Relaxed structures: SrHgO2

One point defect at a time was put into SrHgO2: Sr vacancy; Hg-on-Sr antisite; Hg vacancy. The perfect cell has 28 atoms. Its lattice was held, and the atoms relaxed.

SrHgO2 (R-3m), relaxed in PBEsol (VASP):
{"group": "R-3m", "cell": {"a": 3.825, "c": 19.013}, "sites": [["Hg", "3b", 0, 0, 0.5], ["O", "6c", 0, 0, 0.3961], ["Sr", "3a", 0, 0, 0]]}

A neutral Sr vacancy in SrHgO2 (R-3m), 28-atom cell, spin-polarized, relaxed in PBEsol (VASP):
{"group": "R-3", "cell": {"a": 10.119, "c": 19.013}, "sites": [["Hg", "3b", 0, 0, 0.5], ["Hg", "18f", 0.0484, 0.7992, 0.1708], ["O", "6c", 0, 0, 0.3965], ["O", "18f", 0.0439, 0.8124, 0.2736], ["O", "18f", 0.054, 0.7807, 0.0695], ["Sr", "18f", 0.0485, 0.8071, 0.6654]]}

A neutral Hg-on-Sr antisite in SrHgO2 (R-3m), 28-atom cell, relaxed in PBEsol (VASP):
{"group": "R-3", "cell": {"a": 10.119, "c": 19.013}, "sites": [["Hg", "3a", 0, 0, 0], ["Hg", "3b", 0, 0, 0.5], ["Hg", "18f", 0.0466, 0.8158, 0.1665], ["O", "6c", 0, 0, 0.396], ["O", "18f", 0.0452, 0.8149, 0.0623], ["O", "18f", 0.0498, 0.8125, 0.2706], ["Sr", "18f", 0.0504, 0.809, 0.6661]]}

A neutral Hg vacancy in SrHgO2 (R-3m), 28-atom cell, spin-polarized, relaxed in PBEsol (VASP):
{"group": "R-3", "cell": {"a": 10.119, "c": 19.013}, "sites": [["Hg", "18f", 0.0466, 0.812, 0.6673], ["O", "6c", 0, 0, 0.1118], ["O", "18f", 0.0454, 0.8107, 0.7711], ["O", "18f", 0.0487, 0.8121, 0.5634], ["Sr", "3b", 0, 0, 0.5], ["Sr", "18f", 0.047, 0.8057, 0.1662]]}
